Computed properties of ZrNbO4 (I-4m2)

ZrNbO4 was derived from HfSnO4 (I-4m2) by replacing Sn by Nb, then replacing Hf by Zr.

Structure relaxed by r2SCAN in the program VASP. Relaxed separately: the machine-learned potential SevenNet-l3i5.

Computing times, on virtual CPUs of a shared AMD EPYC server
Method | k-points | One run
r2SCAN (VASP) | 9×9×9 | not given
r2SCAN (GPAW) | 9×9×9 | 5.9 min on 8 CPUs
SCAN (VASP) | 9×9×9 | not given
SevenNet-l3i5 | n/a | under 1 s on 1 CPU
PBEsol+DMFT (w2dynamics) | 12×12×12 | not given
One run is the wall time to compute the 6-atom cell from scratch, at fixed geometry with those k-points, plus any analysis of its bands, orbitals and charges, which differs between methods. DMFT's k-points and times are for primitive cells, which can have fewer atoms, and one run covers its bands and all the iterations of its loop.

The density of states is a broadened average over interpolated bands, and can be 20% or more from the value at the Fermi level itself.

The crystal is tetragonal (I-4m2). Its primitive cell in POSCAR format:
ZrNbO4
1.0
0 -3.9961 0
-3.9961 0 0
1.998 -1.998 -5.1755
O Nb Zr
4 1 1
Direct
0.209 0.791 0.582
0.791 0.209 0.418
0.0505 0.4495 0.899
0.4495 0.0505 0.101
0.25 0.25 0.5
0 0 0

At 0 K, SevenNet-l3i5 finds no imaginary vibration in a supercell of 48 atoms.

Method | Formation energy (eV/atom) | Volume per atom (Å³) | Bulk modulus (GPa) | Density of states at E_F (states/eV per atom)
r2SCAN | −3.187 | 13.77 | n/a | 0.77
SevenNet-l3i5 | −2.832 | 14.29 | 169 | n/a

It has no band gap in r2SCAN, and the states at the Fermi level are mainly Nb d. The hybrid HSE06 in the program VASP has no result, as it failed a test of convergence. Dynamical mean-field theory (PBEsol+DMFT in w2dynamics; U = 3.1 eV and J = 0.48 eV on Nb d; a static U of 8 eV on O p) describes the paramagnet at 600 K. Such results depend on U and J, and some true Mott insulators stay metals. The paramagnet is a Fermi liquid. It has a mass enhancement of 1.7 and no large unscreened d moment.